Computed properties of TaV3Ni4 (Pmm2)

This crystal was built from TaPd (P4/nmm) by replacing 75% of the Ta by V in an ordered pattern, then rearranging the Ta and V atoms into a pattern of space group Pmm2, then replacing Pd by Ni.

Structure relaxed by r2SCAN in the program VASP. Relaxed separately: PBEsol (VASP) and the machine-learned potential PET-OMat-S.

Computing times, on virtual CPUs of a shared Intel Xeon server
Method | k-points | One run
r2SCAN (VASP) | 12×6×6 | 4.3 min on 6 CPUs
PBEsol (VASP) | 12×6×6 | 2.7 min on 2 CPUs
MS0 (VASP) | 12×6×6 | 3.2 min on 12 CPUs
PET-OMat-S | n/a | under 1 s on 1 CPU
One run is the wall time to compute the 8-atom cell from scratch, at fixed geometry with those k-points, plus any analysis of its bands, orbitals and charges, which differs between methods.

The properties listed below are for a state with no moment on Ni. The density of states is a broadened average over interpolated bands, and can be 20% or more from the value at the Fermi level itself.

data_TaV3Ni4
_symmetry_space_group_name_H-M 'Pmm2'
_symmetry_Int_Tables_number 25
_cell_length_a 3.006
_cell_length_b 6.01
_cell_length_c 5.523
_cell_angle_alpha 90
_cell_angle_beta 90
_cell_angle_gamma 90
loop_
_atom_site_label
_atom_site_fract_x
_atom_site_fract_y
_atom_site_fract_z
Ni1 0 0 0.3715
Ni2 0 0.5 0.3664
Ni3 0.5 0.2699 0.6191
Ta1 0 0 0.8472
V1 0 0.5 0.8626
V2 0.5 0.2551 0.1525

Property | r2SCAN | PBEsol | PET-OMat-S
Formation energy (eV/atom) | −0.168 | −0.181 | −0.176
Volume per atom (Å³) | 12.47 | 12.28 | 12.69
Bulk modulus (GPa) | n/a | n/a | 198
Density of states at E_F (states/eV per atom) | 0.71 | 0.79 | n/a

It has no band gap in r2SCAN, and the states at the Fermi level are mainly V d and Ni d.

At 0 K, PET-OMat-S finds no imaginary vibration in a supercell of 16 atoms.